Relaxed structures: Mo2Se3Te

One point defect at a time was put into Mo2Se3Te: Te-on-Se antisite (site 2 of 3); Se-on-Mo antisite (next to 6 Se); Se interstitial. The perfect cell has 24 atoms. Its lattice was held, and the atoms relaxed.

Mo2Se3Te (Pmn21), relaxed in PBE+D3(BJ) (GPAW):
{"group": "Pmn2_1", "cell": {"a": 3.326, "b": 13.058, "c": 5.75}, "sites": [["Mo", "2a", 0, 0.5007, 0.167], ["Mo", "2a", 0, 0.9995, 0.8332], ["Se", "2a", 0, 0.1259, 0.1655], ["Se", "2a", 0, 0.3731, 0.8355], ["Se", "2a", 0, 0.6271, 0.8316], ["Te", "2a", 0, 0.8551, 0.1672]]}

A neutral Te-on-Se antisite (site 2 of 3) in Mo2Se3Te (Pmn21), 24-atom cell, relaxed in PBE+D3(BJ) (GPAW):
24
Lattice="-3.3257 0 -5.7501 3.3257 0 -5.7501 0 -13.0576 0" pbc="T T T"
Te 0 -8.346 -10.597
Se 0 -4.861 -10.561
Mo 0 -0.021 -10.51
Se -1.661 -8.149 -7.687
Se 1.661 -8.149 -7.687
Se -1.654 -4.823 -7.706
Se 1.654 -4.823 -7.706
Mo -1.66 -0.018 -7.634
Mo 1.66 -0.018 -7.634
Se 0 -11.432 -6.672
Mo 0 -6.481 -6.738
Te 0 -1.915 -6.686
Se 0 -8.152 -4.832
Se 0 -4.824 -4.814
Mo 0 -0.034 -4.765
Mo -1.642 -6.494 -3.853
Mo 1.642 -6.494 -3.853
Te -1.65 -11.196 -3.799
Te 1.65 -11.196 -3.799
Se -1.666 -1.666 -3.799
Se 1.666 -1.666 -3.799
Mo 0 -6.47 -1.018
Se 0 -11.439 -0.926
Te 0 -1.91 -0.929

A neutral Se-on-Mo antisite (next to 6 Se) in Mo2Se3Te (Pmn21), 24-atom cell, relaxed in PBE+D3(BJ) (GPAW):
24
Lattice="-3.3257 0 -5.7501 3.3257 0 -5.7501 0 -13.0576 0" pbc="T T T"
Se -0.012 -8.191 -10.669
Se -0.039 -4.895 -10.665
Mo -0.003 -13.045 -10.558
Se -1.663 -4.958 -7.76
Mo -1.663 -13.028 -7.71
Mo 1.663 -13.038 -7.68
Se -1.663 -8.157 -7.746
Se 1.663 -4.545 -7.408
Se 1.663 -8.585 -7.276
Mo 0.147 -6.547 -6.821
Se -0.012 -11.408 -6.726
Te -0.021 -1.864 -6.729
Se 0.012 -8.191 -4.919
Se 0.039 -4.895 -4.915
Mo 0.003 -13.045 -4.808
Mo 1.663 -6.572 -3.966
Te -1.663 -11.148 -3.851
Te 1.663 -11.123 -3.869
Se 1.663 -1.636 -3.857
Se -1.663 -1.625 -3.842
Se -1.663 -6.495 -3.201
Mo -0.147 -6.547 -1.071
Se 0.012 -11.408 -0.976
Te 0.021 -1.864 -0.979

A neutral Se interstitial in Mo2Se3Te (Pmn21), 24-atom cell, relaxed in PBE+D3(BJ) (GPAW) (doubtful: the cells may differ in a second way, such as a distortion that only some of them made, so their differences needn't come from the stated change):
25
Lattice="-3.3257 0 -5.7501 3.3257 0 -5.7501 0 -13.0576 0" pbc="T T T"
Se -0.043 -8.492 -9.604
Se -0.111 -5.392 -9.609
Mo 1.637 -6.86 -8.645
Se -0.014 -11.23 -7.771
Te 0.018 -1.772 -7.731
Se -1.713 -8.535 -6.758
Se 1.588 -8.522 -6.774
Se -1.739 -5.223 -6.77
Se 1.613 -5.187 -6.74
Mo 0.084 -12.835 -5.891
Mo -0.062 -6.862 -5.798
Mo 3.261 -6.91 -5.832
Te -1.663 -11.073 -4.866
Se 1.666 -1.481 -4.888
Se -1.615 -1.183 -4.895
Te 1.677 -11.013 -4.841
Se -2.431 -3.323 -4.521
Se -0.08 -8.506 -3.877
Se -0.051 -5.194 -3.873
Mo -1.655 -12.864 -2.866
Mo 1.668 -12.918 -2.946
Mo 1.554 -6.912 -2.901
Se 0.025 -11.23 -2.008
Te -0.002 -1.783 -1.994
Mo -0.059 -12.863 -0.138
